MnCo7 (P4/mmm)

The starting structure is that of Ni3Fe (Pm-3m), with Ni replaced by Co and Fe replaced by equal parts of Mn and Co in one ordered arrangement.

Method
We optimised the atoms and lattice with plane-wave PBEsol in GPAW, keeping the symmetry. For comparison we relaxed it with the machine-learned potential PET-OMat-S.

Computing times, on virtual CPUs of a shared server
Method | k-points | One run
PBEsol (GPAW) | 10×10×5 | 5.6 min on 8 CPUs
PET-OMat-S | n/a | under 1 s on 1 CPU
One run is the wall time to compute the 8-atom cell from scratch, at fixed geometry with those k-points, plus any analysis of its bands, orbitals and charges, which differs between methods.

The density of states is a broadened average over interpolated bands, and can be 20% or more from the value at the Fermi level itself. The formation energy's elemental references include antiferromagnetic fcc Mn. The spins were started parallel, and another order may lie lower. The k-mesh alone can make changes of about 3% in the density of states, so its trend here is hardly resolved.

Properties
Property | Method and value
Formation energy (eV/atom) | PBEsol gives 0.061, PET-OMat-S gives 0.041
Spin moment per atom (μB) | PBEsol gives 1.35
Volume per atom (Å³) | PBEsol gives 10.41, PET-OMat-S gives 11.05
Bulk modulus (GPa) | PET-OMat-S gives 118
Density of states at E_F (states/eV per atom) | PBEsol gives 1.45

It has no band gap in PBEsol, and the states at the Fermi level are mainly Co d. The force field MEAM disagrees on the bulk modulus, giving 192 GPa.

Stability
At 0 K, PET-OMat-S finds no imaginary vibration in a supercell of 32 atoms. In PBEsol it is unstable against its elements.

Structure
The crystal is tetragonal (P4/mmm). Its primitive cell in extended XYZ format, in Å:
8
Lattice="-3.4669 0 0 0 -3.4669 0 0 0 6.9295" pbc="T T T"
Mn 0 0 0
Co -1.733 -1.733 0
Co -1.733 0 1.734
Co 0 -1.733 1.734
Co 0 0 3.465
Co -1.733 -1.733 3.465
Co -1.733 0 5.195
Co 0 -1.733 5.195